Crystal record: LaY3Au4Ge4 (C2/m)

This crystal was built from LaAuGe (P63/mmc) by replacing 75% of the La by Y in an ordered pattern.

How was it computed?
r2SCAN: meta-GGA DFT, gave the structure
HSE06: hybrid DFT, at the r2SCAN geometry
PBEsol: plane-wave DFT, relaxed for itself

Computing times, on virtual CPUs of a shared AMD EPYC server
Method | k-points | One run
r2SCAN | 8×8×8 | 3.6 min on 4 CPUs
PBEsol | 8×8×8 | 2.4 min on 2 CPUs
HSE06 | 8×8×8 | 2.9 min on 16 CPUs
One run is the wall time to compute the 12-atom cell from scratch, at fixed geometry with those k-points, plus any analysis of its bands, orbitals and charges, which differs between methods.

A machine-learned potential finds that this structure, once disturbed, distorts and gains at least 21 meV per atom. HSE06 tends to make a metal's bands too wide and its moments too large, so a GGA is often nearer to measurement. The density of states is a broadened average over interpolated bands, and can be 20% or more from the value at the Fermi level itself.

Where are the atoms?
The crystal is monoclinic (C2/m). Its primitive cell in extended XYZ format, in Å:
12
Lattice="-2.1984 3.8078 0 -6.5857 -3.8023 -0.003 2.1964 3.8066 7.895" pbc="T T T"
Ge 0.021 2.551 5.877
Ge -4.407 2.533 5.864
Ge -6.573 1.282 2.026
Ge -2.217 1.259 2.016
Y 2.188 3.802 7.884
Y -4.384 0.007 0.01
Y -4.391 0.004 3.945
La -2.197 3.809 3.947
Au -6.577 -1.259 1.799
Au -4.402 2.536 1.813
Au 0.007 5.081 6.081
Au -2.204 1.266 6.092

What does the calculation predict?
Formation energy (eV/atom): r2SCAN gives −0.922, PBEsol gives −0.874
Volume per atom (Å³): r2SCAN gives 21.99, PBEsol gives 21.29
Density of states within 0.4 eV of E_F (states/eV per atom): r2SCAN gives 0.36, HSE06 gives 0.30, PBEsol gives 0.43

It has no band gap in r2SCAN. It has none in HSE06 either.

What is known of its stability?
At 0 K, the machine-learned potential PET-OMAD-S finds it unstable, with imaginary vibration at the zone centre (down to 44i cm⁻¹).